Relaxed structures: SnSi3

Biaxial strain was applied to SnSi3 in the (010) plane. Positive strain is tensile. Indices refer to the conventional cell of the ordered crystal (Pmmn). On the cubic axes of the simpler crystal in which Si and Sn aren't told apart, (010) is of the type {110}. The atoms and the rest of the lattice relaxed, so that the only stress is the imposed one.

SnSi3 (Pmmn), relaxed in LDA (VASP):
{"group": "Pmmn", "origin": 2, "cell": {"a": 4.005, "b": 8.025, "c": 5.687}, "sites": [["Si", "2b", 0.25, 0.75, 0.6618], ["Si", "4e", 0.25, 0.5066, 0.8868], ["Sn", "2a", 0.25, 0.25, 0.6131]]}

SnSi3 (Pmmn), relaxed in OFR2 (VASP):
{"group": "Pmmn", "origin": 2, "cell": {"a": 4.017, "b": 8.056, "c": 5.715}, "sites": [["Si", "2b", 0.25, 0.75, 0.6627], ["Si", "4e", 0.25, 0.5067, 0.8867], ["Sn", "2a", 0.25, 0.25, 0.6126]]}

SnSi3 (Pmmn), relaxed in B1WC (VASP):
{"group": "Pmmn", "origin": 2, "cell": {"a": 4.003, "b": 8.02, "c": 5.709}, "sites": [["Si", "2b", 0.25, 0.75, 0.6618], ["Si", "4e", 0.25, 0.5066, 0.8868], ["Sn", "2a", 0.25, 0.25, 0.613]]}

SnSi3 (Pmmn), -0.75% biaxial strain in the (010) plane, relaxed in HSE06 (our DFT code):
{"group": "Pmmn", "origin": 2, "cell": {"a": 4.0, "b": 8.108, "c": 5.692}, "sites": [["Si", "2b", 0.25, 0.75, 0.6632], ["Si", "4e", 0.25, 0.5068, 0.8862], ["Sn", "2a", 0.25, 0.25, 0.6137]]}

SnSi3 (Pmmn), -0.75% biaxial strain in the (010) plane, relaxed in PBEsol (GPAW):
{"group": "Pmmn", "origin": 2, "cell": {"a": 3.997, "b": 8.106, "c": 5.677}, "sites": [["Si", "2b", 0.25, 0.75, 0.6631], ["Si", "4e", 0.25, 0.5068, 0.8863], ["Sn", "2a", 0.25, 0.25, 0.6143]]}

SnSi3 (Pmmn), -0.75% biaxial strain in the (010) plane, relaxed in r2SCAN (our DFT code):
{"group": "Pmmn", "origin": 2, "cell": {"a": 4.005, "b": 8.119, "c": 5.698}, "sites": [["Si", "2b", 0.25, 0.75, 0.6636], ["Si", "4e", 0.25, 0.5071, 0.8863], ["Sn", "2a", 0.25, 0.25, 0.6138]]}

SnSi3 (Pmmn), -0.75% biaxial strain in the (010) plane, relaxed in LDA (VASP):
{"group": "Pmmn", "origin": 2, "cell": {"a": 3.975, "b": 8.061, "c": 5.645}, "sites": [["Si", "2b", 0.25, 0.75, 0.6627], ["Si", "4e", 0.25, 0.5068, 0.8862], ["Sn", "2a", 0.25, 0.25, 0.6145]]}

SnSi3 (Pmmn), -0.75% biaxial strain in the (010) plane, relaxed in OFR2 (VASP):
{"group": "Pmmn", "origin": 2, "cell": {"a": 3.986, "b": 8.09, "c": 5.672}, "sites": [["Si", "2b", 0.25, 0.75, 0.6636], ["Si", "4e", 0.25, 0.5068, 0.8861], ["Sn", "2a", 0.25, 0.25, 0.6138]]}

SnSi3 (Pmmn), -0.75% biaxial strain in the (010) plane, relaxed in B1WC (VASP):
{"group": "Pmmn", "origin": 2, "cell": {"a": 3.973, "b": 8.054, "c": 5.666}, "sites": [["Si", "2b", 0.25, 0.75, 0.6627], ["Si", "4e", 0.25, 0.5067, 0.8861], ["Sn", "2a", 0.25, 0.25, 0.6142]]}

SnSi3 (Pmmn), -1.5% biaxial strain in the (010) plane, relaxed in HSE06 (our DFT code):
{"group": "Pmmn", "origin": 2, "cell": {"a": 3.97, "b": 8.143, "c": 5.649}, "sites": [["Si", "2b", 0.25, 0.75, 0.6641], ["Si", "4e", 0.25, 0.507, 0.8855], ["Sn", "2a", 0.25, 0.25, 0.615]]}

SnSi3 (Pmmn), -1.5% biaxial strain in the (010) plane, relaxed in PBEsol (GPAW):
{"group": "Pmmn", "origin": 2, "cell": {"a": 3.967, "b": 8.145, "c": 5.635}, "sites": [["Si", "2b", 0.25, 0.75, 0.664], ["Si", "4e", 0.25, 0.507, 0.8855], ["Sn", "2a", 0.25, 0.25, 0.6158]]}

SnSi3 (Pmmn), -1.5% biaxial strain in the (010) plane, relaxed in r2SCAN (our DFT code):
{"group": "Pmmn", "origin": 2, "cell": {"a": 3.975, "b": 8.154, "c": 5.655}, "sites": [["Si", "2b", 0.25, 0.75, 0.6644], ["Si", "4e", 0.25, 0.5072, 0.8857], ["Sn", "2a", 0.25, 0.25, 0.6151]]}

SnSi3 (Pmmn), -1.5% biaxial strain in the (010) plane, relaxed in LDA (VASP):
{"group": "Pmmn", "origin": 2, "cell": {"a": 3.945, "b": 8.1, "c": 5.602}, "sites": [["Si", "2b", 0.25, 0.75, 0.6636], ["Si", "4e", 0.25, 0.507, 0.8854], ["Sn", "2a", 0.25, 0.25, 0.616]]}

SnSi3 (Pmmn), -1.5% biaxial strain in the (010) plane, relaxed in OFR2 (VASP):
{"group": "Pmmn", "origin": 2, "cell": {"a": 3.956, "b": 8.126, "c": 5.629}, "sites": [["Si", "2b", 0.25, 0.75, 0.6645], ["Si", "4e", 0.25, 0.507, 0.8854], ["Sn", "2a", 0.25, 0.25, 0.6152]]}

SnSi3 (Pmmn), -1.5% biaxial strain in the (010) plane, relaxed in B1WC (VASP):
{"group": "Pmmn", "origin": 2, "cell": {"a": 3.943, "b": 8.091, "c": 5.623}, "sites": [["Si", "2b", 0.25, 0.75, 0.6636], ["Si", "4e", 0.25, 0.5069, 0.8854], ["Sn", "2a", 0.25, 0.25, 0.6156]]}

SnSi3 (Pmmn), -2.25% biaxial strain in the (010) plane, relaxed in HSE06 (our DFT code):
{"group": "Pmmn", "origin": 2, "cell": {"a": 3.94, "b": 8.18, "c": 5.606}, "sites": [["Si", "2b", 0.25, 0.75, 0.6651], ["Si", "4e", 0.25, 0.5072, 0.8848], ["Sn", "2a", 0.25, 0.25, 0.6165]]}

SnSi3 (Pmmn), -2.25% biaxial strain in the (010) plane, relaxed in PBEsol (GPAW):
{"group": "Pmmn", "origin": 2, "cell": {"a": 3.937, "b": 8.197, "c": 5.592}, "sites": [["Si", "2b", 0.25, 0.75, 0.6657], ["Si", "4e", 0.25, 0.5072, 0.8844], ["Sn", "2a", 0.25, 0.25, 0.6178]]}

SnSi3 (Pmmn), -2.25% biaxial strain in the (010) plane, relaxed in r2SCAN (our DFT code):
{"group": "Pmmn", "origin": 2, "cell": {"a": 3.945, "b": 8.192, "c": 5.612}, "sites": [["Si", "2b", 0.25, 0.75, 0.6654], ["Si", "4e", 0.25, 0.5074, 0.8849], ["Sn", "2a", 0.25, 0.25, 0.6165]]}

SnSi3 (Pmmn), -2.25% biaxial strain in the (010) plane, relaxed in LDA (VASP):
{"group": "Pmmn", "origin": 2, "cell": {"a": 3.915, "b": 8.152, "c": 5.56}, "sites": [["Si", "2b", 0.25, 0.75, 0.6652], ["Si", "4e", 0.25, 0.5072, 0.8843], ["Sn", "2a", 0.25, 0.25, 0.6181]]}

SnSi3 (Pmmn), -2.25% biaxial strain in the (010) plane, relaxed in OFR2 (VASP):
{"group": "Pmmn", "origin": 2, "cell": {"a": 3.926, "b": 8.167, "c": 5.586}, "sites": [["Si", "2b", 0.25, 0.75, 0.6654], ["Si", "4e", 0.25, 0.5073, 0.8847], ["Sn", "2a", 0.25, 0.25, 0.6171]]}

SnSi3 (Pmmn), -2.25% biaxial strain in the (010) plane, relaxed in B1WC (VASP):
{"group": "Pmmn", "origin": 2, "cell": {"a": 3.913, "b": 8.129, "c": 5.58}, "sites": [["Si", "2b", 0.25, 0.75, 0.6647], ["Si", "4e", 0.25, 0.5071, 0.8846], ["Sn", "2a", 0.25, 0.25, 0.6171]]}

SnSi3 (Pmmn), -2.25% biaxial strain in the (010) plane, other dimensions held, relaxed in HSE06 (our DFT code):
{"group": "Pmmn", "origin": 2, "cell": {"a": 3.94, "b": 8.075, "c": 5.606}, "sites": [["Si", "2b", 0.25, 0.75, 0.6642], ["Si", "4e", 0.25, 0.5069, 0.8857], ["Sn", "2a", 0.25, 0.25, 0.6154]]}

SnSi3 (Pmmn), -2.25% biaxial strain in the (010) plane, other dimensions held, relaxed in PBEsol (GPAW):
{"group": "Pmmn", "origin": 2, "cell": {"a": 3.937, "b": 8.07, "c": 5.592}, "sites": [["Si", "2b", 0.25, 0.75, 0.664], ["Si", "4e", 0.25, 0.5069, 0.8857], ["Sn", "2a", 0.25, 0.25, 0.6161]]}

SnSi3 (Pmmn), -2.25% biaxial strain in the (010) plane, other dimensions held, relaxed in r2SCAN (our DFT code):
{"group": "Pmmn", "origin": 2, "cell": {"a": 3.945, "b": 8.086, "c": 5.612}, "sites": [["Si", "2b", 0.25, 0.75, 0.6644], ["Si", "4e", 0.25, 0.5072, 0.8858], ["Sn", "2a", 0.25, 0.25, 0.6155]]}

SnSi3 (Pmmn), -2.25% biaxial strain in the (010) plane, other dimensions held, relaxed in LDA (VASP):
{"group": "Pmmn", "origin": 2, "cell": {"a": 3.915, "b": 8.025, "c": 5.56}, "sites": [["Si", "2b", 0.25, 0.75, 0.6637], ["Si", "4e", 0.25, 0.5069, 0.8856], ["Sn", "2a", 0.25, 0.25, 0.6163]]}

SnSi3 (Pmmn), -2.25% biaxial strain in the (010) plane, other dimensions held, relaxed in OFR2 (VASP):
{"group": "Pmmn", "origin": 2, "cell": {"a": 3.926, "b": 8.056, "c": 5.586}, "sites": [["Si", "2b", 0.25, 0.75, 0.6645], ["Si", "4e", 0.25, 0.5069, 0.8856], ["Sn", "2a", 0.25, 0.25, 0.6156]]}

SnSi3 (Pmmn), -2.25% biaxial strain in the (010) plane, other dimensions held, relaxed in B1WC (VASP):
{"group": "Pmmn", "origin": 2, "cell": {"a": 3.913, "b": 8.02, "c": 5.58}, "sites": [["Si", "2b", 0.25, 0.75, 0.6637], ["Si", "4e", 0.25, 0.5068, 0.8855], ["Sn", "2a", 0.25, 0.25, 0.6159]]}
